Relaxed structures: ZrTaSnTe6

In ZrTaSnTe6, a fraction x of the Zr atoms was replaced by Ti. Every composition used one cell of 18 atoms with 2 of these sites, and the atoms and the lattice relaxed.

ZrTaSnTe6 (P1), relaxed in rVV10:
18
Lattice="-0.1217 3.9531 6.5853 0.1282 3.9397 -6.5771 -10.9972 -1.9819 0.1995" pbc="T T T"
Ta -0.005 3.945 -6.522
Te -8.759 1.957 -4.681
Te -4.581 3.934 -4.724
Te -5.894 1.968 -1.743
Te -2.348 3.945 -1.747
Te -9.976 -0.006 -1.442
Te -9.973 3.941 -1.438
Zr -3.592 1.966 0.03
Zr -3.589 5.912 0.034
Sn -7.237 -0.007 0.098
Sn -7.234 3.94 0.102
Ta -0.13 3.952 0.059
Te -1.198 1.974 1.814
Te -1.195 5.92 1.818
Te -8.884 1.964 1.9
Te -4.706 3.94 1.857
Te -6.019 1.975 4.838
Te -2.473 3.952 4.834

TiTaSnTe6 (P1), relaxed in rVV10:
18
Lattice="-0.1473 3.898 6.4952 0.1529 3.8881 -6.4895 -10.8923 -1.9542 0.2394" pbc="T T T"
Ta 0.006 3.892 -6.408
Te -4.444 3.884 -4.75
Te -8.644 1.934 -4.538
Te -5.711 1.943 -1.688
Te -2.399 3.892 -1.655
Te -9.908 -0.006 -1.41
Te -9.905 3.887 -1.408
Ti -3.541 1.941 0.028
Ti -3.538 5.834 0.031
Sn -7.179 -0.005 0.117
Sn -7.176 3.888 0.12
Ta -0.144 3.897 0.084
Te -4.595 3.889 1.742
Te -1.279 1.946 1.806
Te -1.276 5.839 1.809
Te -8.794 1.939 1.954
Te -5.861 1.948 4.804
Te -2.55 3.896 4.837
